Relaxed structures: MoSi2

One point defect at a time was put into MoSi2: Si vacancy; Mo vacancy; H interstitial. The perfect cell has 27 atoms. Its lattice was held, and the atoms relaxed.

A neutral Si vacancy in MoSi2 (P6222), 27-atom cell, relaxed in PBE (GPAW):
{"group": "C2", "cell": {"a": 13.853, "b": 7.998, "c": 8.066, "beta": 124.92}, "sites": [["Mo", "2b", 0, 0.4363, 0.5], ["Mo", "4c", 0.0311, 0.6932, 0.8431], ["Mo", "4c", 0.1385, 0.1939, 0.1652], ["Mo", "4c", 0.1721, 0.9501, 0.5011], ["Mo", "4c", 0.1934, 0.197, 0.8328], ["Si", "2b", 0, 0.0929, 0.5], ["Si", "4c", 0.0262, 0.3626, 0.8341], ["Si", "4c", 0.0288, 0.0216, 0.8286], ["Si", "4c", 0.1364, 0.5259, 0.1694], ["Si", "4c", 0.1425, 0.8649, 0.1669], ["Si", "4c", 0.1575, 0.6185, 0.5029], ["Si", "4c", 0.1667, 0.2833, 0.4997], ["Si", "4c", 0.1793, 0.8575, 0.8088], ["Si", "4c", 0.1954, 0.5264, 0.8381]]}

A neutral Mo vacancy in MoSi2 (P6222), 27-atom cell, relaxed in PBE (GPAW):
{"group": "C2", "cell": {"a": 13.853, "b": 7.998, "c": 8.066, "beta": 124.92}, "sites": [["Mo", "4c", 0.0302, 0.25, 0.8334], ["Mo", "4c", 0.1373, 0.7508, 0.1623], ["Mo", "4c", 0.1669, 0.5003, 0.4986], ["Mo", "4c", 0.193, 0.749, 0.8348], ["Si", "2b", 0, 0.3352, 0.5], ["Si", "2b", 0, 0.665, 0.5], ["Si", "4c", 0.0269, 0.919, 0.8198], ["Si", "4c", 0.0305, 0.5822, 0.8339], ["Si", "4c", 0.1355, 0.0786, 0.1634], ["Si", "4c", 0.14, 0.4186, 0.1645], ["Si", "4c", 0.1653, 0.16, 0.4963], ["Si", "4c", 0.1679, 0.8402, 0.5044], ["Si", "4c", 0.186, 0.0813, 0.8192], ["Si", "4c", 0.1934, 0.4198, 0.8349]]}

A neutral H interstitial in MoSi2 (P6222), 27-atom cell, relaxed in PBE (GPAW):
28
Lattice="-6.9263 3.9989 0 -6.9263 -3.9989 0 4.6175 0 6.6133" pbc="T T T"
Si -5.653 -0.571 1.036
Si -5.791 -3.364 1.082
Mo -8.099 -2.03 1.117
Mo -3.471 -1.984 1.103
Si -1.139 -0.659 1.104
Si -10.388 -0.648 1.093
Si -8.128 0.673 1.101
Si -3.45 0.683 1.098
Mo -5.775 2.005 1.094
H -6.721 -1.452 2.204
Si -2.324 -2.676 3.315
Si -9.264 -1.295 3.308
Si -4.6 -1.301 3.327
Mo -6.909 0.031 3.292
Mo -2.315 0 3.315
Mo 2.291 -0.001 3.306
Si -4.617 1.316 3.305
Si -6.934 2.647 3.311
Si -0.023 1.182 3.373
Si -3.464 -3.337 5.513
Mo -5.796 -1.992 5.482
Mo -1.173 -1.982 5.541
Si -3.494 -0.653 5.525
Si -8.108 -0.647 5.497
Si 1.12 -0.647 5.511
Si -5.768 0.669 5.51
Si -1.183 0.683 5.511
Mo -3.477 2.008 5.511
